Relaxed structures: InGa3Al3N7

One point defect at a time was put into InGa3Al3N7: N vacancy (site 2 of 7); Ga-on-Al antisite (site 3 of 3); Ga vacancy (site 1 of 3). The perfect cell has 42 atoms. Its lattice was held, and the atoms relaxed.

InGa3Al3N7 (R3m), relaxed in r2SCAN:
{"group": "R3m", "cell": {"a": 3.186, "c": 55.079}, "sites": [["Al", "3a", 0, 0, 0.1459], ["Al", "3a", 0, 0, 0.2855], ["Al", "3a", 0, 0, 0.9975], ["Ga", "3a", 0, 0, 0.5726], ["Ga", "3a", 0, 0, 0.7104], ["Ga", "3a", 0, 0, 0.8588], ["In", "3a", 0, 0, 0.4283], ["N", "3a", 0, 0, 0.1122], ["N", "3a", 0, 0, 0.2514], ["N", "3a", 0, 0, 0.389], ["N", "3a", 0, 0, 0.5374], ["N", "3a", 0, 0, 0.6749], ["N", "3a", 0, 0, 0.8233], ["N", "3a", 0, 0, 0.9631]]}

InGa3Al3N7 (R3m), relaxed in PBEsol:
{"group": "R3m", "cell": {"a": 3.188, "c": 55.071}, "sites": [["Al", "3a", 0, 0, 0.0025], ["Al", "3a", 0, 0, 0.7145], ["Al", "3a", 0, 0, 0.8541], ["Ga", "3a", 0, 0, 0.1413], ["Ga", "3a", 0, 0, 0.2895], ["Ga", "3a", 0, 0, 0.4274], ["In", "3a", 0, 0, 0.5718], ["N", "3a", 0, 0, 0.0369], ["N", "3a", 0, 0, 0.1768], ["N", "3a", 0, 0, 0.325], ["N", "3a", 0, 0, 0.4627], ["N", "3a", 0, 0, 0.611], ["N", "3a", 0, 0, 0.7487], ["N", "3a", 0, 0, 0.888]]}

A neutral N vacancy (site 2 of 7) in InGa3Al3N7 (R3m), 42-atom cell, relaxed in r2SCAN:
41
Lattice="-4.7788 -2.7591 0 4.7788 -2.7591 0 1.5929 0.9197 18.3598" pbc="T T T"
Al -1.593 -2.759 0.107
Al 1.593 -2.759 0.106
Al 0 0 0.107
N -1.593 -2.756 2.001
N 1.591 -2.76 2.001
N 0.003 -0.002 2.001
Al -3.186 -1.839 2.622
Al 0 -1.84 2.622
Al 3.186 -1.839 2.618
N 1.592 -4.598 4.505
N 0 -1.84 4.505
N 3.186 -1.839 4.502
Ga 0 -3.679 5.186
Ga -1.593 -0.92 5.182
Ga 1.593 -0.92 5.182
N 0 -3.679 7.133
N -1.593 -0.92 7.125
N 1.593 -0.92 7.125
Ga -1.596 -2.757 7.799
Ga 1.596 -2.757 7.799
Ga 0 -0.004 7.799
N -1.602 -2.754 9.758
N 1.601 -2.754 9.758
N 0 -0.01 9.758
Al 1.576 -4.589 10.361
Al 0 -1.859 10.361
Al 3.203 -1.83 10.36
N 1.537 -4.566 12.224
N 0 -1.904 12.224
N 3.241 -1.808 12.223
In -1.593 -0.92 13.105
In 1.593 -0.92 13.105
In -0.002 -3.68 13.358
N 3.185 -3.674 15.279
N 1.596 -0.922 15.279
Ga -1.579 -2.762 15.9
Ga 1.58 -2.766 15.903
Ga 4.783 -2.745 15.9
N -1.582 -2.765 17.869
N 1.582 -2.765 17.872
N 4.779 -2.746 17.869

A neutral N vacancy (site 2 of 7) in InGa3Al3N7 (R3m), 42-atom cell, relaxed in PBEsol:
41
Lattice="-4.7814 -2.7606 0 4.7814 -2.7606 0 1.5938 0.9202 18.3571" pbc="T T T"
Al -1.594 -2.76 0.1
Al 1.594 -2.761 0.1
Al 0.001 0 0.1
N -1.594 -2.757 2
N 1.591 -2.762 2
N 0.003 -0.002 2
Al -3.188 -1.84 2.62
Al 0 -1.841 2.62
Al 3.188 -1.84 2.615
N 1.593 -4.601 4.508
N 0 -1.841 4.508
N 3.188 -1.84 4.504
Ga 0 -3.681 5.187
Ga -1.594 -0.92 5.182
Ga 1.594 -0.92 5.182
N 0 -3.681 7.134
N -1.594 -0.92 7.126
N 1.594 -0.92 7.126
Ga -1.597 -2.758 7.8
Ga 1.597 -2.759 7.8
Ga 0 -0.004 7.8
N -1.604 -2.755 9.759
N 1.603 -2.755 9.759
N 0 -0.011 9.759
Al 1.576 -4.591 10.362
Al 0 -1.861 10.362
Al 3.205 -1.83 10.361
N 1.534 -4.567 12.23
N 0 -1.909 12.23
N 3.246 -1.807 12.23
In -1.594 -0.92 13.104
In 1.594 -0.92 13.104
In -0.001 -3.681 13.367
N 3.187 -3.678 15.271
N 1.596 -0.922 15.271
Ga -1.578 -2.767 15.891
Ga 1.579 -2.769 15.893
Ga 4.784 -2.744 15.891
N -1.582 -2.767 17.861
N 1.582 -2.767 17.862
N 4.782 -2.747 17.861

A neutral Ga-on-Al antisite (site 3 of 3) in InGa3Al3N7 (R3m), 42-atom cell, relaxed in r2SCAN:
42
Lattice="-4.7788 -2.7591 0 4.7788 -2.7591 0 1.5929 0.9197 18.3598" pbc="T T T"
Al -1.597 -2.762 0.128
Al 1.597 -2.762 0.128
Al 4.779 -2.754 0.128
N -1.635 -2.783 2.012
N 1.634 -2.783 2.012
N 4.779 -2.711 2.012
Al -3.186 -1.839 2.636
Ga 0 -1.839 2.633
Al 3.186 -1.839 2.636
N -3.186 -1.839 4.517
N 3.186 -1.839 4.517
N 0 -1.839 4.564
Ga 0 -3.686 5.192
Ga 3.18 -3.675 5.192
Ga 1.599 -0.916 5.192
N 0 -3.681 7.131
N 3.184 -3.678 7.131
N 1.595 -0.918 7.13
Ga -1.592 -2.758 7.787
Ga 1.592 -2.758 7.787
Ga 0 -0.001 7.787
N -1.593 -2.759 9.74
N 1.593 -2.759 9.74
N 0 -0.001 9.74
Al -3.186 -1.839 10.326
Al 0 -1.839 10.327
Al 3.186 -1.839 10.326
N 1.593 -4.598 12.182
N -0.001 -1.84 12.183
N 3.187 -1.84 12.182
In 0 -3.679 13.129
In -1.593 -0.92 13.129
In 1.593 -0.92 13.126
N 0 -3.679 15.293
N -1.593 -0.92 15.293
N 1.593 -0.92 15.289
Ga -1.594 -2.76 15.944
Ga 1.593 -2.757 15.944
Ga 0.001 -0.001 15.944
N -1.597 -2.761 17.898
N 1.593 -2.755 17.898
N 0.004 -0.002 17.898

A neutral Ga-on-Al antisite (site 3 of 3) in InGa3Al3N7 (R3m), 42-atom cell, relaxed in PBEsol:
42
Lattice="-4.7814 -2.7606 0 4.7814 -2.7606 0 1.5938 0.9202 18.3571" pbc="T T T"
Al -1.598 -2.763 0.124
Al 1.598 -2.763 0.124
Al 4.781 -2.756 0.124
N -1.633 -2.783 2.012
N 1.633 -2.783 2.012
N 4.781 -2.716 2.012
Al -3.188 -1.84 2.635
Ga 0 -1.84 2.631
Al 3.188 -1.84 2.635
N -3.188 -1.84 4.521
N 3.188 -1.84 4.521
N 0 -1.84 4.564
Ga 0 -3.688 5.192
Ga 3.182 -3.677 5.192
Ga 1.6 -0.917 5.192
N 0 -3.683 7.131
N 3.186 -3.68 7.131
N 1.596 -0.919 7.131
Ga -1.593 -2.76 7.787
Ga 1.593 -2.76 7.787
Ga 0 -0.001 7.787
N -1.593 -2.76 9.74
N 1.593 -2.76 9.74
N 0 -0.001 9.74
Al -3.188 -1.84 10.326
Al 0 -1.84 10.327
Al 3.188 -1.84 10.326
N 1.594 -4.6 12.187
N -0.001 -1.841 12.188
N 3.188 -1.841 12.187
In 0 -3.681 13.13
In -1.594 -0.92 13.13
In 1.594 -0.92 13.127
N 0 -3.681 15.287
N -1.594 -0.92 15.287
N 1.594 -0.92 15.283
Ga -1.595 -2.761 15.937
Ga 1.594 -2.759 15.937
Ga 0.001 -0.001 15.937
N -1.597 -2.763 17.891
N 1.594 -2.757 17.891
N 0.003 -0.002 17.891

A neutral Ga vacancy (site 1 of 3) in InGa3Al3N7 (R3m), 42-atom cell, spin-polarized, relaxed in r2SCAN:
41
Lattice="-4.7788 -2.7591 0 4.7788 -2.7591 0 1.5929 0.9197 18.3598" pbc="T T T"
Al -4.764 -2.751 0.148
Al -1.594 -2.778 0.149
Al 1.576 -2.751 0.149
N -1.594 -2.765 2.046
N 1.588 -2.757 2.046
N 0.004 0.002 2.046
Al -3.183 -1.838 2.643
Al -0.004 -1.838 2.643
Al 3.185 -1.844 2.643
N -3.186 -1.839 4.52
N -0.001 -1.839 4.52
N 3.186 -1.84 4.52
Ga 0 -3.679 5.18
Ga -1.593 -0.92 5.182
Ga 1.593 -0.92 5.18
N 0 -3.679 7.117
N -1.593 -0.92 7.118
N 1.593 -0.92 7.117
Ga -1.593 -2.759 7.772
Ga 1.593 -2.759 7.772
Ga 0 0 7.771
N -1.593 -2.759 9.723
N 1.593 -2.759 9.723
N 0.001 0 9.723
Al -3.185 -1.839 10.308
Al 0 -1.839 10.308
Al 3.186 -1.839 10.308
N -3.185 -1.839 12.163
N -0.001 -1.838 12.162
N 3.186 -1.841 12.162
In 0 -3.686 13.118
In -1.586 -0.916 13.123
In 1.587 -0.916 13.118
N 0 -3.458 15.217
N -1.777 -1.026 15.222
N 1.784 -1.03 15.217
Ga -1.593 -2.758 15.999
Ga 1.594 -2.76 15.999
N -1.594 -2.76 17.93
N 1.592 -2.759 17.93
N -0.001 -0.001 18.109

A neutral Ga vacancy (site 1 of 3) in InGa3Al3N7 (R3m), 42-atom cell, spin-polarized, relaxed in PBEsol:
41
Lattice="-4.7814 -2.7606 0 4.7814 -2.7606 0 1.5938 0.9202 18.3571" pbc="T T T"
Al -1.595 -2.77 0.139
Al 1.585 -2.757 0.139
Al 0.007 0.004 0.138
N -1.594 -2.768 2.049
N 1.587 -2.758 2.049
N 0.005 0.003 2.049
Al -3.183 -1.838 2.634
Al -0.006 -1.838 2.634
Al 3.187 -1.847 2.634
N -3.188 -1.84 4.522
N -0.001 -1.84 4.522
N 3.187 -1.841 4.522
Ga 0 -3.681 5.173
Ga -1.594 -0.92 5.175
Ga 1.594 -0.92 5.173
N 0 -3.681 7.116
N -1.594 -0.92 7.118
N 1.594 -0.92 7.116
Ga -1.594 -2.761 7.766
Ga 1.593 -2.76 7.766
Ga 0 0 7.764
N -1.594 -2.76 9.722
N 1.594 -2.76 9.722
N 0 0 9.719
Al -3.188 -1.84 10.302
Al 0 -1.839 10.302
Al 3.188 -1.841 10.302
N -3.189 -1.841 12.167
N 0 -1.837 12.167
N 3.191 -1.842 12.167
In 0.001 -3.686 13.144
In -1.588 -0.917 13.146
In 1.589 -0.917 13.144
N 0 -3.459 15.216
N -1.782 -1.029 15.219
N 1.786 -1.031 15.216
Ga -1.594 -2.76 15.992
Ga 1.594 -2.761 15.992
N -1.595 -2.761 17.923
N 1.593 -2.761 17.923
N -0.001 -0.001 18.106
